Computed properties of PbBiF5 (C2/c)

This crystal was built from SnBiF5 (C2/c) by replacing Sn by Pb.

We optimised the atoms and lattice with plane-wave PBEsol in our DFT code, keeping the symmetry. We then ran the hybrid HSE06 (our DFT code) on the result. For comparison we relaxed it with the machine-learned potential SevenNet-0.

Computing times, on virtual CPUs of a shared AMD EPYC server
Method | k-points | One run
PBEsol (our DFT code) | 4×4×3 | 42 s on 1 CPU
r2SCAN (our DFT code) | 4×4×3 | 21 s on 1 CPU
TASK (VASP) | 4×4×3 | not given
LC-ωPBE (VASP) | 3×3×2 | not given
HSE06 (our DFT code) | 3×3×2 | 71 s on 1 CPU
SevenNet-0 | n/a | under 1 s on 1 CPU
One run is the wall time to compute the 14-atom cell from scratch, at fixed geometry with those k-points, plus any analysis of its bands, orbitals and charges, which differs between methods.

Spin-orbit coupling is left out of the properties listed below, though the crystal holds Bi and Pb.

{"space_group": "C2/c (No. 15)", "abc_angstrom": [10.129, 7.377, 8.676], "angles": [90, 115.23, 90], "sites": [["F", "4e", 0, 0.0975, 0.75], ["F", "8f", 0.0024, 0.303, 0.0533], ["F", "8f", 0.2422, 0.0044, 0.6198], ["Pb", "4e", 0, 0.5227, 0.25], ["Bi", "4a", 0, 0, 0]]}

Bi has 6 F at 2.22 to 2.29 Å; Pb has 7 F at 2.36 to 2.92 Å.

Band gap (eV): PBEsol gives 3.43, HSE06 gives 4.70
Formation energy (eV/atom): PBEsol gives −2.321, SevenNet-0 gives −2.360
Volume per atom (Å³): PBEsol gives 20.94, SevenNet-0 gives 21.61
Bulk modulus (GPa): PBEsol gives 45
Harmonic-mean electron mass (m_e): PBEsol gives 0.551
Long-wavelength refractive index: PBEsol gives 1.72

In PBEsol the gap is direct; the valence edge is mainly F p; the conduction edge is mainly Bi p. LC-ωPBE typically makes a semiconductor's gap 4.5 eV too wide. The hybrid LC-ωPBE in the program VASP disagrees on the band gap, giving 9.61 eV. TASK in the program GPAW has no result, as it didn't converge within the allowed steps.

At 0 K, PBEsol finds it unstable, with imaginary vibration at the zone centre (down to 37i cm⁻¹).